Relaxed structures: ReSTe

In ReSTe, every Re atom was replaced by Sn, Hf or W. Each began in the structure of ReSTe, and the atoms and the lattice relaxed within its symmetry.

SnSTe (P-6m2), unstable to distortion according to a learned potential, relaxed in PBE+D3(BJ) (VASP):
{"group": "P-6m2", "cell": {"a": 3.615, "c": 13.365}, "sites": [["S", "2g", 0, 0, 0.1224], ["Sn", "1b", 0, 0, 0.5], ["Sn", "1c", "1/3", "2/3", 0], ["Te", "2h", "1/3", "2/3", 0.3311]]}

HfSTe (P-6m2), held on the lattice of ReSTe, relaxed in PBE+D3(BJ) (VASP):
{"group": "P-6m2", "cell": {"a": 3.308, "c": 12.748}, "sites": [["Hf", "1b", 0, 0, 0.5], ["Hf", "1c", "1/3", "2/3", 0], ["S", "2g", 0, 0, 0.1255], ["Te", "2h", "1/3", "2/3", 0.3316]]}
